Crystal record: PdSnTe4 (C2/m)

This crystal was built from PdSnSe4 (P-1) by replacing Se by Te.

Method
Structure relaxed by r2SCAN+D3(BJ) in our DFT code. Relaxed separately: the hybrid HSE06+D3(BJ) (our DFT code), rVV10 (our DFT code) and LDA (VASP).

Computing times, on virtual CPUs of a shared AMD EPYC server
Method | k-points | One run
r2SCAN+D3(BJ) (our DFT code) | 9×9×5 | 1.8 min on 1 CPU
r2SCAN+D3(BJ) (VASP) | 9×9×5 | not given
rVV10 (our DFT code) | 9×9×5 | 66 s on 1 CPU
LDA (VASP) | 9×9×5 | not given
r2SCAN+SOC (our DFT code) | 9×9×5 | 84 s on 4 CPUs
HSE06+D3(BJ) (our DFT code) | 9×9×5 | 69 s on 8 CPUs
One run is the wall time to compute the 6-atom cell from scratch, at fixed geometry with those k-points, plus any analysis of its bands, orbitals and charges, which differs between methods.

HSE06+D3(BJ) (our DFT code): In tests on layered crystals, this functional made a layer's own lattice about 1% too small, and put the layers about 3% too close. HSE06+D3(BJ) tends to make a metal's bands too wide and its moments too large, so a GGA is often nearer to measurement. The density of states is a broadened average over interpolated bands, and can be 20% or more from the value at the Fermi level itself.

Properties
Formation energy (eV/atom): r2SCAN+D3(BJ) gives −0.236, HSE06+D3(BJ) gives −0.277, rVV10 gives −0.177, LDA gives −0.230
Volume per atom (Å³): r2SCAN+D3(BJ) gives 28.46, HSE06+D3(BJ) gives 26.45, rVV10 gives 30.02, LDA gives 27.02
Bulk modulus (GPa): rVV10 gives 42
Density of states at E_F (states/eV per atom): r2SCAN+D3(BJ) gives 0.19, HSE06+D3(BJ) gives 0.14, rVV10 gives 0.38, LDA gives 0.35
Shear modulus (GPa): rVV10 gives 12
Highest phonon at Γ (cm⁻¹): r2SCAN+D3(BJ) gives 189, HSE06+D3(BJ) gives 205, rVV10 gives 170

It has no band gap in r2SCAN+D3(BJ), and the states at the Fermi level are mainly Te p. It has none in HSE06+D3(BJ) either. VdW-DF2 in the program VASP disagrees on the volume per atom, giving 33.42 Å³.

Stability
At 0 K, r2SCAN+D3(BJ) finds no imaginary vibration at the zone centre.

Structure
data_PdSnTe4
_symmetry_space_group_name_H-M 'C2/m'
_symmetry_Int_Tables_number 12
_cell_length_a 12.114
_cell_length_b 4.108
_cell_length_c 6.969
_cell_angle_alpha 90
_cell_angle_beta 100.04
_cell_angle_gamma 90
loop_
_atom_site_label
_atom_site_fract_x
_atom_site_fract_y
_atom_site_fract_z
Te1 0.1384 0 0.3519
Te2 0.376 0 0.1038
Pd1 0 0 0
Sn1 0 0.5 0.5